Relaxed structures from a DFT study of interstitial Ti in MoS2 (P63/mmc)

They can include metastable forms and reference structures, such as a clean host or a free molecule. Learned potentials proposed many of the starting structures, and made any amorphous part.

A periodic cell (Mo18S36Ti, charge +4), relaxed in r2SCAN+rVV10:
55
Lattice="9.5196 0 0 4.7598 8.2442 0 0 0 12.4361" pbc="T T T"
Ti 9.518 0.004 0.014
S 1.635 0.947 1.486
S 4.758 0.919 1.518
S 7.882 0.953 1.478
S 3.171 3.669 1.516
S 6.353 3.672 1.504
S 9.524 3.697 1.512
S 4.764 6.357 1.48
S 7.959 6.408 1.514
S 11.086 6.406 1.517
Mo 9.515 1.846 3.038
Mo 6.354 7.321 3.041
Mo 12.682 7.325 3.041
Mo 3.183 1.841 3.064
Mo 6.331 1.845 3.059
Mo 4.761 4.561 3.059
Mo 7.927 4.579 3.071
Mo 11.107 4.581 3.078
Mo 9.518 7.334 3.079
S 1.577 0.916 4.598
S 4.764 0.932 4.634
S 7.941 0.919 4.599
S 3.184 3.666 4.635
S 6.342 3.663 4.633
S 9.518 3.653 4.622
S 4.761 6.422 4.599
S 7.92 6.421 4.626
S 11.125 6.427 4.627
S 3.156 1.818 7.8
S 6.359 1.823 7.802
S 9.517 1.825 7.83
S 4.761 4.589 7.805
S 7.939 4.582 7.799
S 11.093 4.579 7.797
S 6.34 7.324 7.829
S 9.515 7.309 7.798
S 12.699 7.327 7.83
Mo 1.598 0.919 9.384
Mo 4.761 0.91 9.35
Mo 7.924 0.923 9.386
Mo 3.171 3.664 9.351
Mo 6.352 3.665 9.358
Mo 9.518 3.682 9.373
Mo 4.764 6.397 9.386
Mo 7.947 6.4 9.373
Mo 11.097 6.403 9.368
S 3.191 1.837 10.91
S 6.321 1.836 10.914
S 9.517 1.878 10.948
S 4.755 4.549 10.915
S 7.925 4.572 10.927
S 11.109 4.575 10.915
S 6.387 7.297 10.95
S 9.52 7.326 10.913
S 12.653 7.301 10.943

A periodic cell (Mo18S36Ti, charge +2, atomic moments summing to 1.7 μB), relaxed in r2SCAN+rVV10:
55
Lattice="9.5196 0 0 4.7598 8.2442 0 0 0 12.4361" pbc="T T T"
S 1.61 0.932 1.619
S 4.76 0.922 1.591
S 7.91 0.934 1.615
S 3.174 3.669 1.59
S 6.348 3.67 1.583
S 9.521 3.676 1.592
S 4.762 6.391 1.617
S 7.94 6.415 1.594
S 11.105 6.417 1.596
Mo 3.188 1.844 3.147
Mo 6.328 1.845 3.145
Mo 4.759 4.562 3.145
Mo 7.93 4.581 3.146
Mo 11.104 4.582 3.147
Mo 9.518 7.33 3.148
Mo 9.516 1.852 3.164
Mo 6.36 7.32 3.167
Mo 12.676 7.322 3.167
S 1.597 0.927 4.703
S 4.763 0.925 4.705
S 7.925 0.928 4.703
S 3.178 3.669 4.704
S 6.344 3.667 4.703
S 9.52 3.674 4.705
S 4.761 6.405 4.704
S 7.94 6.412 4.708
S 11.103 6.414 4.709
S 3.176 1.83 7.72
S 6.34 1.832 7.721
S 9.517 1.839 7.725
S 4.759 4.57 7.724
S 7.935 4.578 7.726
S 11.101 4.575 7.725
S 6.354 7.316 7.726
S 9.516 7.319 7.725
S 12.682 7.317 7.727
Mo 1.602 0.922 9.262
Mo 4.761 0.914 9.281
Mo 7.919 0.924 9.262
Mo 3.175 3.662 9.282
Mo 6.349 3.663 9.284
Mo 9.52 3.682 9.285
Mo 4.763 6.393 9.266
Mo 7.95 6.399 9.284
Mo 11.092 6.4 9.282
S 3.174 1.828 10.833
S 6.339 1.829 10.835
S 9.517 1.853 10.812
S 4.758 4.568 10.837
S 7.931 4.574 10.847
S 11.105 4.575 10.839
S 6.368 7.311 10.816
S 9.518 7.322 10.837
S 12.669 7.313 10.811
Ti 9.519 0.001 12.434

A periodic cell (Mo18S36Ti, atomic moments summing to 1.7 μB), relaxed in r2SCAN+rVV10:
55
Lattice="9.5196 0 0 4.7598 8.2442 0 0 0 12.4361" pbc="T T T"
Ti 0.031 0.02 0.487
S 1.76 1.016 1.505
S 7.791 0.99 1.52
S 4.754 6.25 1.518
S 6.338 3.66 1.645
S 9.528 3.667 1.611
S 7.948 6.415 1.608
S 11.083 6.399 1.61
S 4.769 0.947 1.663
S 3.197 3.662 1.656
Mo 9.534 1.79 3.125
Mo 12.693 7.332 3.122
Mo 6.332 7.358 3.123
Mo 3.204 1.857 3.236
Mo 6.324 1.859 3.234
Mo 4.768 4.544 3.232
Mo 7.924 4.574 3.177
Mo 11.107 4.575 3.173
Mo 9.517 7.328 3.172
S 1.576 0.907 4.706
S 7.96 0.903 4.696
S 9.517 3.632 4.7
S 4.766 6.449 4.691
S 7.906 6.425 4.699
S 11.126 6.423 4.703
S 4.769 0.892 4.777
S 3.158 3.685 4.777
S 6.372 3.68 4.776
S 3.173 1.83 7.784
S 6.341 1.834 7.783
S 9.521 1.844 7.795
S 4.758 4.572 7.782
S 7.944 4.589 7.804
S 11.097 4.588 7.801
S 6.354 7.325 7.794
S 9.521 7.313 7.8
S 12.68 7.321 7.785
Mo 1.591 0.919 9.339
Mo 4.762 0.913 9.342
Mo 7.928 0.915 9.329
Mo 3.172 3.667 9.342
Mo 6.353 3.669 9.344
Mo 4.756 6.409 9.329
Mo 9.526 3.676 9.361
Mo 7.94 6.419 9.362
Mo 11.107 6.416 9.36
S 3.177 1.832 10.898
S 6.345 1.832 10.892
S 9.512 1.804 10.905
S 4.759 4.575 10.89
S 7.926 4.578 10.913
S 11.114 4.578 10.916
S 6.316 7.337 10.908
S 9.521 7.335 10.918
S 12.717 7.341 10.904

A periodic cell (Mo18S36Ti, atomic moments summing to 3.4 μB), relaxed in r2SCAN+rVV10:
55
Lattice="9.5196 0 0 4.7598 8.2442 0 0 0 12.4361" pbc="T T T"
Ti 9.486 -0.001 0.371
S 1.687 0.992 1.568
S 7.83 1.02 1.583
S 6.333 3.655 1.649
S 9.527 3.696 1.592
S 4.783 6.253 1.552
S 7.968 6.404 1.591
S 11.094 6.405 1.602
S 4.764 0.942 1.656
S 3.197 3.653 1.654
Mo 9.519 1.861 3.14
Mo 6.353 7.312 3.12
Mo 12.704 7.328 3.123
Mo 3.195 1.844 3.229
Mo 6.316 1.853 3.236
Mo 4.764 4.54 3.238
Mo 7.935 4.581 3.174
Mo 11.107 4.577 3.171
Mo 9.521 7.329 3.167
S 1.564 0.895 4.701
S 7.959 0.904 4.705
S 9.523 3.661 4.721
S 4.767 6.44 4.699
S 7.921 6.423 4.707
S 11.134 6.427 4.7
S 4.76 0.892 4.773
S 3.156 3.671 4.773
S 6.37 3.675 4.777
S 3.175 1.833 7.786
S 6.338 1.836 7.782
S 9.523 1.847 7.792
S 4.759 4.563 7.778
S 7.941 4.587 7.801
S 11.099 4.594 7.802
S 6.357 7.326 7.792
S 9.521 7.314 7.798
S 12.687 7.326 7.789
Mo 1.593 0.925 9.336
Mo 4.764 0.913 9.344
Mo 7.927 0.931 9.326
Mo 3.175 3.668 9.346
Mo 6.349 3.667 9.345
Mo 4.766 6.387 9.319
Mo 9.525 3.68 9.355
Mo 7.944 6.415 9.358
Mo 11.107 6.42 9.362
S 3.177 1.831 10.898
S 6.341 1.833 10.897
S 9.514 1.81 10.899
S 4.759 4.57 10.898
S 7.929 4.58 10.913
S 11.112 4.582 10.915
S 6.312 7.331 10.902
S 9.52 7.334 10.917
S 12.732 7.34 10.9

A periodic cell (Mo18S36Ti, charge -2), relaxed in r2SCAN+rVV10:
55
Lattice="9.5196 0 0 4.7598 8.2442 0 0 0 12.4361" pbc="T T T"
Ti 14.245 8.227 0.553
S 4.809 6.179 1.397
S 1.737 1 1.472
S 7.793 0.998 1.554
S 9.526 3.65 1.634
S 7.957 6.419 1.628
S 11.118 6.422 1.649
S 4.77 0.941 1.669
S 3.2 3.66 1.652
S 6.338 3.656 1.655
Mo 6.317 7.364 3.124
Mo 9.508 1.774 3.162
Mo 3.194 1.861 3.228
Mo 4.77 4.548 3.232
Mo 7.922 4.567 3.192
Mo 11.119 4.562 3.18
Mo 9.521 7.336 3.192
Mo 12.725 7.396 3.167
Mo 6.311 1.869 3.254
S 1.576 0.899 4.714
S 7.935 0.927 4.75
S 9.524 3.637 4.717
S 7.9 6.425 4.703
S 11.142 6.416 4.714
S 4.773 6.459 4.694
S 4.749 0.897 4.791
S 3.161 3.681 4.775
S 6.359 3.693 4.786
S 3.183 1.841 7.776
S 6.338 1.843 7.769
S 9.52 1.834 7.764
S 4.758 4.576 7.772
S 7.953 4.591 7.795
S 11.085 4.591 7.795
S 6.35 7.331 7.772
S 9.526 7.307 7.785
S 12.685 7.325 7.766
Mo 1.579 0.922 9.323
Mo 4.775 0.903 9.328
Mo 7.933 0.919 9.312
Mo 3.162 3.684 9.334
Mo 6.358 3.676 9.33
Mo 9.522 3.652 9.341
Mo 4.757 6.415 9.32
Mo 7.935 6.426 9.339
Mo 11.115 6.417 9.35
S 9.509 1.746 10.933
S 3.181 1.836 10.878
S 6.348 1.835 10.875
S 4.76 4.574 10.876
S 7.935 4.586 10.9
S 11.105 4.576 10.918
S 9.521 7.331 10.911
S 6.306 7.353 10.908
S 12.745 7.363 10.916

A periodic cell (Mo18S36Ti, charge -2, atomic moments summing to 3.4 μB), relaxed in r2SCAN+rVV10:
55
Lattice="9.5196 0 0 4.7598 8.2442 0 0 0 12.4361" pbc="T T T"
Ti 0.024 0.021 0.386
S 7.785 1.004 1.447
S 1.757 1 1.453
S 4.763 6.271 1.477
S 7.949 6.407 1.548
S 11.075 6.394 1.546
S 4.763 0.953 1.612
S 3.197 3.667 1.605
S 6.33 3.661 1.596
S 9.527 3.661 1.559
Mo 9.532 1.777 3.068
Mo 7.918 4.569 3.126
Mo 11.11 4.569 3.122
Mo 9.51 7.333 3.117
Mo 6.348 7.368 3.071
Mo 12.678 7.351 3.065
Mo 3.193 1.865 3.19
Mo 6.323 1.861 3.194
Mo 4.762 4.544 3.19
S 9.515 3.624 4.645
S 4.757 6.461 4.634
S 1.576 0.912 4.667
S 4.76 0.898 4.726
S 7.955 0.906 4.653
S 3.155 3.685 4.732
S 6.366 3.679 4.73
S 7.904 6.424 4.652
S 11.122 6.428 4.651
S 3.179 1.833 7.737
S 6.33 1.838 7.727
S 9.519 1.83 7.747
S 4.759 4.562 7.734
S 6.35 7.317 7.744
S 9.516 7.309 7.743
S 12.687 7.315 7.735
S 7.949 4.58 7.758
S 11.094 4.586 7.756
Mo 1.605 0.913 9.289
Mo 4.761 0.902 9.294
Mo 7.903 0.916 9.274
Mo 3.178 3.67 9.299
Mo 6.348 3.666 9.3
Mo 9.527 3.662 9.307
Mo 4.762 6.384 9.28
Mo 7.941 6.412 9.306
Mo 11.098 6.422 9.306
S 3.182 1.831 10.855
S 6.335 1.831 10.852
S 9.505 1.774 10.873
S 4.759 4.568 10.852
S 7.934 4.575 10.867
S 11.109 4.582 10.867
S 6.299 7.34 10.876
S 9.515 7.33 10.88
S 12.732 7.35 10.869

A periodic cell (Mo18S36Ti, charge -1, atomic moments summing to 0.9 μB), relaxed in r2SCAN+rVV10:
55
Lattice="9.5196 0 0 4.7598 8.2442 0 0 0 12.4361" pbc="T T T"
Ti 0.004 0 0.529
S 1.739 1.01 1.503
S 7.791 1.01 1.494
S 4.768 6.239 1.501
S 6.343 3.662 1.64
S 9.53 3.668 1.621
S 7.941 6.421 1.621
S 11.102 6.411 1.626
S 4.77 0.943 1.661
S 3.196 3.663 1.659
Mo 9.531 1.791 3.138
Mo 12.721 7.337 3.149
Mo 6.317 7.354 3.143
Mo 3.199 1.85 3.228
Mo 6.32 1.866 3.236
Mo 4.775 4.536 3.235
Mo 7.921 4.573 3.183
Mo 11.107 4.576 3.179
Mo 9.518 7.331 3.177
S 1.574 0.909 4.713
S 7.954 0.909 4.703
S 9.517 3.638 4.708
S 4.765 6.431 4.708
S 7.908 6.426 4.705
S 11.132 6.428 4.707
S 4.764 0.893 4.775
S 3.156 3.677 4.773
S 6.374 3.679 4.778
S 3.176 1.834 7.779
S 6.341 1.835 7.777
S 9.52 1.843 7.781
S 4.759 4.572 7.778
S 7.943 4.588 7.797
S 11.095 4.59 7.798
S 6.355 7.325 7.786
S 9.523 7.313 7.794
S 12.683 7.322 7.777
Mo 1.586 0.919 9.326
Mo 4.765 0.911 9.336
Mo 7.932 0.915 9.321
Mo 3.171 3.671 9.339
Mo 6.354 3.671 9.336
Mo 9.522 3.671 9.349
Mo 4.758 6.409 9.324
Mo 7.94 6.418 9.353
Mo 11.109 6.419 9.355
S 3.175 1.832 10.889
S 6.348 1.832 10.885
S 9.515 1.788 10.91
S 4.759 4.576 10.886
S 7.929 4.58 10.906
S 11.112 4.577 10.914
S 6.31 7.346 10.909
S 9.52 7.337 10.915
S 12.725 7.346 10.907

A periodic cell (Mo18S36Ti, charge +1, atomic moments summing to 2.5 μB), relaxed in r2SCAN+rVV10:
55
Lattice="9.5196 0 0 4.7598 8.2442 0 0 0 12.4361" pbc="T T T"
S 4.761 0.92 1.606
S 3.174 3.67 1.605
S 6.35 3.672 1.599
S 9.52 3.665 1.614
S 7.932 6.418 1.616
S 11.11 6.419 1.62
S 1.578 0.914 1.665
S 7.946 0.914 1.664
S 4.761 6.435 1.664
Mo 3.188 1.842 3.163
Mo 6.33 1.844 3.161
Mo 9.517 1.863 3.216
Mo 4.759 4.566 3.16
Mo 7.935 4.583 3.166
Mo 11.1 4.581 3.167
Mo 6.37 7.315 3.219
Mo 9.515 7.328 3.168
Mo 12.664 7.316 3.219
S 1.608 0.931 4.742
S 4.764 0.925 4.719
S 7.915 0.933 4.742
S 3.18 3.668 4.718
S 6.344 3.667 4.716
S 9.52 3.689 4.738
S 4.761 6.395 4.741
S 7.955 6.403 4.741
S 11.084 6.403 4.741
S 3.195 1.841 7.688
S 6.324 1.841 7.688
S 9.518 1.849 7.688
S 4.759 4.555 7.691
S 7.935 4.577 7.713
S 11.099 4.576 7.711
S 6.364 7.311 7.688
S 9.515 7.319 7.71
S 12.671 7.312 7.688
Mo 1.615 0.928 9.211
Mo 7.908 0.93 9.211
Mo 4.762 6.381 9.213
Mo 4.763 0.917 9.261
Mo 3.179 3.663 9.262
Mo 6.343 3.661 9.264
Mo 9.52 3.678 9.269
Mo 7.949 6.4 9.269
Mo 11.091 6.402 9.267
S 3.169 1.825 10.809
S 6.347 1.826 10.814
S 9.518 1.809 10.765
S 4.758 4.579 10.816
S 7.929 4.572 10.831
S 11.105 4.574 10.824
S 6.333 7.33 10.765
S 9.517 7.324 10.824
S 12.701 7.33 10.764
Ti 9.519 0 12.433

A periodic cell (Mo18S36Ti, charge +3, atomic moments summing to 0.9 μB), relaxed in r2SCAN+rVV10:
55
Lattice="9.5196 0 0 4.7598 8.2442 0 0 0 12.4361" pbc="T T T"
Ti 14.275 8.242 0.001
S 7.91 0.965 1.548
S 6.346 3.669 1.546
S 1.616 0.934 1.569
S 4.754 0.917 1.556
S 3.168 3.666 1.553
S 9.52 3.686 1.558
S 4.788 6.377 1.553
S 7.947 6.41 1.56
S 11.093 6.41 1.555
Mo 3.183 1.842 3.111
Mo 6.325 1.842 3.103
Mo 9.516 1.853 3.116
Mo 4.755 4.56 3.103
Mo 7.926 4.579 3.115
Mo 11.105 4.581 3.115
Mo 6.361 7.319 3.122
Mo 9.518 7.332 3.117
Mo 12.686 7.327 3.092
S 1.59 0.923 4.665
S 4.763 0.927 4.673
S 7.927 0.919 4.652
S 3.179 3.668 4.673
S 6.336 3.661 4.67
S 9.518 3.669 4.673
S 4.755 6.41 4.654
S 7.935 6.413 4.677
S 11.122 6.425 4.665
S 3.158 1.82 7.764
S 6.344 1.831 7.752
S 9.524 1.834 7.775
S 4.761 4.574 7.756
S 7.943 4.584 7.76
S 11.1 4.576 7.756
S 6.352 7.325 7.777
S 9.516 7.317 7.756
S 12.688 7.321 7.764
Mo 1.594 0.917 9.336
Mo 4.762 0.913 9.312
Mo 7.918 0.925 9.307
Mo 3.174 3.663 9.314
Mo 6.353 3.665 9.315
Mo 9.524 3.684 9.327
Mo 4.763 6.392 9.312
Mo 7.953 6.403 9.327
Mo 11.095 6.402 9.318
S 3.186 1.834 10.874
S 6.332 1.834 10.869
S 9.492 1.865 10.877
S 4.759 4.559 10.872
S 7.932 4.575 10.884
S 11.111 4.578 10.876
S 6.366 7.282 10.882
S 9.525 7.327 10.874
S 12.664 7.31 10.859

A periodic cell (Mo18S36Ti, atomic moments summing to 3.4 μB), relaxed in r2SCAN+rVV10:
55
Lattice="9.5196 0 0 4.7598 8.2442 0 0 0 12.4361" pbc="T T T"
S 1.596 0.879 1.445
S 9.525 3.653 1.448
S 4.776 0.888 1.479
S 7.937 0.89 1.48
S 3.188 3.646 1.452
S 6.35 3.647 1.471
S 4.756 6.39 1.485
S 7.938 6.386 1.47
S 11.122 6.398 1.483
Mo 3.153 1.82 3.002
Mo 6.359 1.842 3.026
Mo 9.552 1.818 2.989
Mo 11.116 4.532 2.997
Mo 4.765 4.554 3.033
Mo 7.933 4.559 3.026
Mo 6.351 7.296 3.031
Mo 9.5 7.281 3.024
Mo 12.718 7.297 3.046
S 4.711 0.92 4.548
S 1.596 0.904 4.561
S 8.024 0.948 4.598
S 3.172 3.634 4.577
S 9.542 3.637 4.56
S 6.357 3.658 4.599
S 11.113 6.326 4.604
S 4.781 6.386 4.606
S 7.924 6.379 4.594
Ti 6.316 0.07 6.006
S 3.179 1.832 7.772
S 6.344 1.799 7.789
S 9.53 1.835 7.768
S 4.765 4.577 7.755
S 7.942 4.581 7.756
S 11.113 4.58 7.768
S 6.352 7.33 7.756
S 9.549 7.349 7.796
S 12.664 7.341 7.774
Mo 1.597 0.917 9.321
Mo 3.178 3.667 9.319
Mo 6.363 3.679 9.317
Mo 9.532 3.671 9.323
Mo 4.777 6.415 9.314
Mo 7.937 6.409 9.315
Mo 4.747 0.936 9.366
Mo 7.96 0.927 9.35
Mo 11.118 6.39 9.357
S 3.159 1.844 10.891
S 6.359 1.848 10.888
S 9.54 1.84 10.887
S 4.773 4.585 10.866
S 7.936 4.586 10.873
S 11.113 4.562 10.893
S 6.355 7.318 10.869
S 9.515 7.319 10.89
S 12.713 7.324 10.883

A periodic cell (Mo18S36Ti, atomic moments summing to 3.4 μB), relaxed in r2SCAN+rVV10:
55
Lattice="9.5196 0 0 4.7598 8.2442 0 0 0 12.4361" pbc="T T T"
Ti 0.002 0.003 -0.001
S 1.576 0.909 1.642
S 4.764 0.927 1.609
S 7.952 0.918 1.633
S 3.174 3.667 1.607
S 6.347 3.67 1.602
S 9.521 3.672 1.608
S 4.766 6.436 1.639
S 7.938 6.417 1.607
S 11.101 6.416 1.61
Mo 3.179 1.839 3.161
Mo 6.343 1.834 3.168
Mo 9.515 1.862 3.2
Mo 4.75 4.571 3.16
Mo 7.933 4.587 3.161
Mo 11.101 4.579 3.162
Mo 6.375 7.308 3.203
Mo 9.51 7.33 3.166
Mo 12.668 7.322 3.198
S 1.602 0.924 4.733
S 4.763 0.93 4.718
S 7.924 0.926 4.74
S 3.175 3.665 4.717
S 6.339 3.666 4.712
S 9.52 3.69 4.73
S 4.758 6.403 4.732
S 7.954 6.404 4.739
S 11.09 6.409 4.73
S 3.189 1.835 7.698
S 6.325 1.84 7.69
S 9.521 1.841 7.697
S 4.759 4.554 7.699
S 7.939 4.578 7.718
S 11.103 4.579 7.713
S 6.354 7.318 7.688
S 9.516 7.314 7.712
S 12.677 7.319 7.697
Mo 1.611 0.922 9.23
Mo 7.904 0.936 9.225
Mo 4.763 6.382 9.229
Mo 4.769 0.914 9.263
Mo 3.178 3.665 9.267
Mo 6.345 3.657 9.269
Mo 9.528 3.673 9.269
Mo 7.935 6.411 9.262
Mo 11.1 6.406 9.269
S 3.178 1.828 10.819
S 6.341 1.827 10.822
S 9.513 1.806 10.79
S 4.758 4.572 10.821
S 7.932 4.574 10.827
S 11.105 4.576 10.823
S 6.326 7.327 10.797
S 9.515 7.317 10.821
S 12.704 7.336 10.788

A periodic cell (Mo18S36Ti, atomic moments summing to 1.7 μB), relaxed in r2SCAN+rVV10:
55
Lattice="9.5196 0 0 4.7598 8.2442 0 0 0 12.4361" pbc="T T T"
S 1.597 0.877 1.455
S 4.764 0.886 1.482
S 7.94 0.889 1.476
S 6.352 3.638 1.474
S 3.182 3.651 1.456
S 9.529 3.662 1.451
S 4.762 6.38 1.484
S 7.942 6.384 1.483
S 11.117 6.4 1.493
Mo 3.155 1.835 3.005
Mo 6.349 1.831 3.027
Mo 9.549 1.835 2.992
Mo 11.118 4.536 3.012
Mo 4.765 4.55 3.034
Mo 7.937 4.55 3.033
Mo 6.347 7.286 3.038
Mo 9.503 7.283 3.037
Mo 12.721 7.287 3.039
S 1.591 0.908 4.558
S 4.7 0.918 4.572
S 8.011 0.931 4.569
S 3.176 3.637 4.588
S 6.356 3.65 4.606
S 9.536 3.637 4.574
S 11.115 6.33 4.619
S 4.781 6.379 4.606
S 7.926 6.374 4.597
Ti 6.385 0.158 6.015
S 4.761 4.58 7.747
S 3.175 1.829 7.764
S 6.349 1.822 7.799
S 9.52 1.83 7.767
S 7.945 4.578 7.751
S 11.111 4.574 7.764
S 6.358 7.328 7.755
S 12.677 7.339 7.775
S 9.555 7.352 7.768
Mo 1.594 0.919 9.32
Mo 3.181 3.66 9.316
Mo 6.356 3.683 9.305
Mo 9.526 3.665 9.319
Mo 4.779 6.408 9.305
Mo 7.942 6.403 9.308
Mo 11.113 6.394 9.346
Mo 4.735 0.932 9.358
Mo 7.962 0.924 9.357
S 3.157 1.839 10.89
S 6.349 1.849 10.884
S 9.535 1.837 10.89
S 4.771 4.583 10.863
S 7.929 4.581 10.869
S 11.113 4.565 10.881
S 6.355 7.314 10.862
S 9.515 7.317 10.882
S 12.711 7.313 10.878

A periodic cell (Mo18S36Ti, charge -1, atomic moments summing to 0.8 μB), relaxed in r2SCAN+rVV10:
55
Lattice="9.5196 0 0 4.7598 8.2442 0 0 0 12.4361" pbc="T T T"
Ti 2.958 1.673 0.629
S 1.114 0.644 1.299
S 4.863 0.909 1.638
S 3.223 3.71 1.641
S 9.554 3.673 1.62
S 7.968 6.412 1.615
S 11.146 6.414 1.629
S 7.895 0.921 1.659
S 6.374 3.66 1.657
S 4.756 6.354 1.656
Mo 9.528 1.823 3.149
Mo 6.359 7.322 3.144
Mo 6.389 1.84 3.248
Mo 4.799 4.576 3.24
Mo 7.967 4.582 3.176
Mo 11.132 4.595 3.199
Mo 9.559 7.316 3.193
Mo 12.709 7.324 3.203
Mo 3.35 1.917 3.31
S 1.663 0.946 4.652
S 9.553 3.655 4.723
S 4.82 6.448 4.749
S 7.952 6.427 4.716
S 4.846 0.873 4.81
S 8.007 0.92 4.762
S 3.194 3.737 4.811
S 6.423 3.692 4.782
S 11.128 6.414 4.754
S 3.157 1.849 7.715
S 9.502 1.845 7.722
S 6.353 1.853 7.708
S 4.774 4.611 7.711
S 7.92 4.591 7.732
S 11.065 4.602 7.708
S 6.331 7.34 7.723
S 9.508 7.318 7.709
S 12.671 7.341 7.729
Mo 4.781 0.906 9.231
Mo 3.154 3.731 9.232
Mo 1.557 0.925 9.271
Mo 7.918 0.934 9.281
Mo 6.338 3.673 9.277
Mo 9.511 3.676 9.287
Mo 4.747 6.435 9.281
Mo 7.922 6.43 9.282
Mo 11.086 6.42 9.279
S 6.321 1.834 10.831
S 9.505 1.843 10.838
S 3.18 1.879 10.761
S 4.735 4.596 10.823
S 7.917 4.592 10.842
S 11.1 4.586 10.838
S 6.331 7.336 10.829
S 12.673 7.341 10.841
S 9.505 7.351 10.832

A periodic cell (Mo18S36Ti, charge -2, atomic moments summing to 3.2 μB), relaxed in r2SCAN+rVV10:
55
Lattice="9.5196 0 0 4.7598 8.2442 0 0 0 12.4361" pbc="T T T"
S 4.735 6.402 1.438
S 1.575 0.944 1.464
S 4.737 0.912 1.504
S 7.903 0.947 1.463
S 3.115 3.642 1.461
S 6.359 3.638 1.464
S 9.492 3.65 1.504
S 7.941 6.399 1.456
S 11.059 6.386 1.462
Mo 3.142 1.841 3.046
Mo 6.33 1.831 3.045
Mo 9.495 1.802 3.046
Mo 4.736 4.513 2.971
Mo 7.901 4.591 3.045
Mo 11.081 4.575 3.047
Mo 6.365 7.348 2.965
Mo 9.496 7.308 3.046
Mo 12.626 7.352 2.965
S 4.74 6.398 4.428
S 1.573 0.883 4.6
S 4.737 0.912 4.61
S 7.905 0.885 4.596
S 3.166 3.682 4.599
S 6.313 3.67 4.594
S 9.49 3.653 4.606
S 7.883 6.426 4.597
S 11.114 6.417 4.596
Ti 4.742 6.47 6.668
S 6.336 1.844 7.917
S 9.502 1.829 7.902
S 3.15 1.85 7.921
S 4.739 4.524 7.878
S 7.92 4.583 7.904
S 11.09 4.584 7.902
S 9.504 7.321 7.926
S 6.431 7.381 7.869
S 12.576 7.369 7.873
Mo 4.751 0.934 9.458
Mo 7.92 0.945 9.491
Mo 1.574 0.951 9.491
Mo 3.134 3.676 9.485
Mo 6.368 3.674 9.489
Mo 9.508 3.668 9.458
Mo 4.74 6.445 9.508
Mo 7.947 6.391 9.497
Mo 11.075 6.397 9.492
S 3.172 1.844 11.032
S 6.322 1.841 11.028
S 9.509 1.853 11.032
S 4.752 4.595 11.015
S 7.939 4.575 11.036
S 11.076 4.57 11.039
S 6.34 7.337 11.024
S 9.505 7.348 11.036
S 12.668 7.343 11.029

A periodic cell (Mo38S76Ti, charge +2, atomic moments summing to 1.7 μB), relaxed in r2SCAN+rVV10:
115
Lattice="-11.1062 -8.2442 0 1.5866 -13.7404 0 -3.1732 -5.4962 12.4361" pbc="T T T"
Ti 0 0 0
S -7.903 -21.05 1.614
S -9.517 -18.313 1.586
S -6.331 -18.304 1.582
S -7.928 -15.575 1.58
S -4.755 -15.562 1.58
S -1.59 -15.57 1.589
S -9.514 -12.838 1.583
S -6.353 -12.821 1.581
S -3.19 -12.815 1.583
S -0.027 -12.806 1.615
S -11.106 -10.104 1.618
S -7.929 -10.076 1.589
S -4.766 -10.069 1.581
S -1.597 -10.062 1.582
S -6.331 -7.321 1.583
S -3.173 -7.325 1.578
S 0.001 -7.332 1.58
S -4.752 -4.573 1.58
S -1.589 -4.591 1.583
Mo -6.319 -20.132 3.143
Mo -7.926 -17.401 3.14
Mo -4.751 -17.392 3.136
Mo -9.515 -14.662 3.136
Mo -6.345 -14.652 3.136
Mo -3.173 -14.647 3.141
Mo -11.104 -11.935 3.143
Mo -7.935 -11.907 3.141
Mo -4.768 -11.902 3.137
Mo -1.611 -11.888 3.143
Mo -6.346 -9.153 3.142
Mo -3.177 -9.151 3.137
Mo 0 -9.158 3.139
Mo -4.752 -6.405 3.137
Mo -1.586 -6.415 3.136
Mo -3.169 -3.66 3.141
Mo -9.518 -20.129 3.163
Mo -0.016 -14.661 3.166
Mo -9.501 -9.166 3.166
S -7.918 -21.056 4.703
S -9.516 -18.309 4.705
S -6.333 -18.309 4.698
S -3.169 -18.315 4.694
S -11.105 -15.574 4.693
S -7.928 -15.572 4.694
S -4.759 -15.564 4.694
S -1.594 -15.572 4.706
S -9.518 -12.837 4.699
S -6.349 -12.823 4.695
S -3.185 -12.813 4.699
S -0.013 -12.811 4.703
S -11.106 -10.089 4.704
S -7.926 -10.078 4.707
S -4.762 -10.071 4.695
S -1.595 -10.066 4.699
S -6.335 -7.319 4.699
S -3.172 -7.325 4.695
S -1.586 -4.59 4.699
S -11.106 -22.891 7.738
S -9.52 -20.156 7.742
S -6.357 -20.162 7.738
S -11.098 -17.415 7.738
S -7.93 -17.41 7.742
S -4.767 -17.402 7.73
S -1.587 -17.391 7.733
S -12.679 -14.669 7.734
S -9.508 -14.667 7.738
S -6.343 -14.658 7.742
S -3.175 -14.644 7.738
S -11.099 -11.909 7.73
S -7.934 -11.917 7.742
S -4.765 -11.909 7.743
S -1.588 -11.907 7.743
S -9.524 -9.166 7.742
S -6.359 -9.172 7.738
S -3.176 -9.172 7.732
S -4.774 -6.425 7.734
Mo -9.524 -23.821 9.295
Mo -11.106 -21.066 9.301
Mo -7.94 -21.076 9.3
Mo -12.693 -18.323 9.297
Mo -9.516 -18.33 9.3
Mo -6.347 -18.328 9.295
Mo -3.191 -18.315 9.271
Mo -11.081 -15.593 9.294
Mo -7.925 -15.579 9.3
Mo -4.758 -15.573 9.295
Mo -1.589 -15.546 9.293
Mo -12.676 -12.82 9.271
Mo -9.52 -12.834 9.296
Mo -6.348 -12.829 9.301
Mo -3.178 -12.819 9.301
Mo -7.941 -10.088 9.3
Mo -4.766 -10.079 9.297
Mo -3.175 -7.352 9.274
Mo -6.374 -7.348 9.294
S -4.763 -17.405 10.848
S -1.587 -17.376 10.819
S -12.665 -14.675 10.822
S -11.103 -11.911 10.848
S -4.789 -6.431 10.823
S -11.103 -22.89 10.854
S -7.941 -22.908 10.856
S -9.52 -20.156 10.858
S -6.362 -20.16 10.854
S -12.694 -20.149 10.857
S -11.096 -17.419 10.855
S -7.927 -17.412 10.856
S -9.503 -14.666 10.854
S -6.34 -14.66 10.856
S -3.178 -14.643 10.854
S -7.938 -11.919 10.857
S -4.765 -11.906 10.857
S -6.361 -9.176 10.854
S -3.176 -9.168 10.85
